Cu2In3Sn (Amm2)

The starting structure is that of In (I4/mmm), with 1/6 of the In replaced by Sn and 1/3 of the In replaced by Cu in one ordered arrangement.

r2SCAN: meta-GGA DFT (VASP), gave the structure
PBEsol: plane-wave DFT (VASP), relaxed for itself
PET-OMat-S: machine-learned potential, relaxed for itself

Computing times, on virtual CPUs of a shared Intel Xeon server
Method | k-points | One run
r2SCAN (VASP) | 8×11×11 | not given
r2SCAN (GPAW) | 8×11×11 | 9.3 min on 8 CPUs
PBEsol (VASP) | 8×11×11 | not given
SCAN (VASP) | 8×11×11 | not given
PET-OMat-S | n/a | under 1 s on 1 CPU
One run is the wall time to compute the 6-atom cell from scratch, at fixed geometry with those k-points, plus any analysis of its bands, orbitals and charges, which differs between methods.

A machine-learned potential finds that this structure, once disturbed, distorts and gains at least 22 meV per atom. The density of states is a broadened average over interpolated bands, and can be 20% or more from the value at the Fermi level itself. The k-mesh alone can make changes of about 3% in the density of states, so its trend here is hardly resolved.

The crystal is orthorhombic (Amm2). Its primitive cell in extended XYZ format, in Å:
6
Lattice="4.4055 0 0 0 1.6362 8.683 0 -1.6362 8.683" pbc="T T T"
Cu 0 0 0.486
Cu 2.203 0 2.363
In 2.203 0 8.84
In 2.203 0 13.551
In 0 0 11.437
Sn 0 0 6.738

Method | Formation energy (eV/atom) | Volume per atom (Å³) | Density of states at E_F (states/eV per atom)
r2SCAN | 0.086 | 20.86 | 0.36
PBEsol | 0.063 | 20.30 | 0.37
PET-OMat-S | 0.069 | 21.48 | n/a

It has no band gap in r2SCAN.

At 0 K, PET-OMat-S finds almost no stiffness against one strain. In r2SCAN it is unstable against its elements.